Relaxed structures: Li5PS

In Li5PS, every S atom was replaced by O, Se or Te. Each began in the structure of Li5PS, and the atoms and the lattice relaxed within its symmetry.

Li5PS (P4/mmm), relaxed in SCAN (VASP):
{"group": "P4/mmm", "cell": {"a": 4.06, "c": 5.975}, "sites": [["Li", "1a", 0, 0, 0], ["Li", "4i", 0, 0.5, 0.2698], ["P", "1c", 0.5, 0.5, 0], ["S", "1b", 0, 0, 0.5]]}

Li5PS (P4/mmm), relaxed in MS0 (VASP):
{"group": "P4/mmm", "cell": {"a": 4.008, "c": 5.918}, "sites": [["Li", "1a", 0, 0, 0], ["Li", "4i", 0, 0.5, 0.2655], ["P", "1c", 0.5, 0.5, 0], ["S", "1b", 0, 0, 0.5]]}

Li5PO (P4/mmm), unstable to distortion according to a learned potential, relaxed in r2SCAN (our DFT code):
{"group": "P4/mmm", "cell": {"a": 3.722, "c": 5.587}, "sites": [["Li", "1a", 0, 0, 0], ["Li", "4i", 0, 0.5, 0.2992], ["O", "1b", 0, 0, 0.5], ["P", "1c", 0.5, 0.5, 0]]}

Li5PO (P4/mmm), unstable to distortion according to a learned potential, relaxed in SCAN (VASP):
{"group": "P4/mmm", "cell": {"a": 3.717, "c": 5.581}, "sites": [["Li", "1a", 0, 0, 0], ["Li", "4i", 0, 0.5, 0.2993], ["O", "1b", 0, 0, 0.5], ["P", "1c", 0.5, 0.5, 0]]}

Li5PO (P4/mmm), unstable to distortion according to a learned potential, relaxed in MS0 (VASP):
{"group": "P4/mmm", "cell": {"a": 3.697, "c": 5.495}, "sites": [["Li", "1a", 0, 0, 0], ["Li", "4i", 0, 0.5, 0.2979], ["O", "1b", 0, 0, 0.5], ["P", "1c", 0.5, 0.5, 0]]}

Li5PSe (P4/mmm), relaxed in r2SCAN (our DFT code):
{"group": "P4/mmm", "cell": {"a": 4.155, "c": 6.148}, "sites": [["Li", "1a", 0, 0, 0], ["Li", "4i", 0, 0.5, 0.2609], ["P", "1c", 0.5, 0.5, 0], ["Se", "1b", 0, 0, 0.5]]}

Li5PSe (P4/mmm), relaxed in SCAN (VASP):
{"group": "P4/mmm", "cell": {"a": 4.15, "c": 6.141}, "sites": [["Li", "1a", 0, 0, 0], ["Li", "4i", 0, 0.5, 0.2608], ["P", "1c", 0.5, 0.5, 0], ["Se", "1b", 0, 0, 0.5]]}

Li5PSe (P4/mmm), relaxed in MS0 (VASP):
{"group": "P4/mmm", "cell": {"a": 4.083, "c": 6.071}, "sites": [["Li", "1a", 0, 0, 0], ["Li", "4i", 0, 0.5, 0.2626], ["P", "1c", 0.5, 0.5, 0], ["Se", "1b", 0, 0, 0.5]]}

Li5PTe (P4/mmm), relaxed in r2SCAN (our DFT code):
{"group": "P4/mmm", "cell": {"a": 4.303, "c": 6.481}, "sites": [["Li", "1a", 0, 0, 0], ["Li", "4i", 0, 0.5, 0.244], ["P", "1c", 0.5, 0.5, 0], ["Te", "1b", 0, 0, 0.5]]}

Li5PTe (P4/mmm), relaxed in SCAN (VASP):
{"group": "P4/mmm", "cell": {"a": 4.299, "c": 6.475}, "sites": [["Li", "1a", 0, 0, 0], ["Li", "4i", 0, 0.5, 0.2436], ["P", "1c", 0.5, 0.5, 0], ["Te", "1b", 0, 0, 0.5]]}

Li5PTe (P4/mmm), relaxed in MS0 (VASP):
{"group": "P4/mmm", "cell": {"a": 4.243, "c": 6.461}, "sites": [["Li", "1a", 0, 0, 0], ["Li", "4i", 0, 0.5, 0.2429], ["P", "1c", 0.5, 0.5, 0], ["Te", "1b", 0, 0, 0.5]]}

Li5PSe (P4/mmm), held on the lattice of Li5PS, relaxed in r2SCAN (our DFT code):
{"group": "P4/mmm", "cell": {"a": 4.065, "c": 5.987}, "sites": [["Li", "1a", 0, 0, 0], ["Li", "4i", 0, 0.5, 0.2606], ["P", "1c", 0.5, 0.5, 0], ["Se", "1b", 0, 0, 0.5]]}

Li5PSe (P4/mmm), held on the lattice of Li5PS, relaxed in SCAN (VASP):
{"group": "P4/mmm", "cell": {"a": 4.06, "c": 5.976}, "sites": [["Li", "1a", 0, 0, 0], ["Li", "4i", 0, 0.5, 0.2605], ["P", "1c", 0.5, 0.5, 0], ["Se", "1b", 0, 0, 0.5]]}

Li5PSe (P4/mmm), held on the lattice of Li5PS, relaxed in MS0 (VASP):
{"group": "P4/mmm", "cell": {"a": 4.009, "c": 5.92}, "sites": [["Li", "1a", 0, 0, 0], ["Li", "4i", 0, 0.5, 0.2623], ["P", "1c", 0.5, 0.5, 0], ["Se", "1b", 0, 0, 0.5]]}
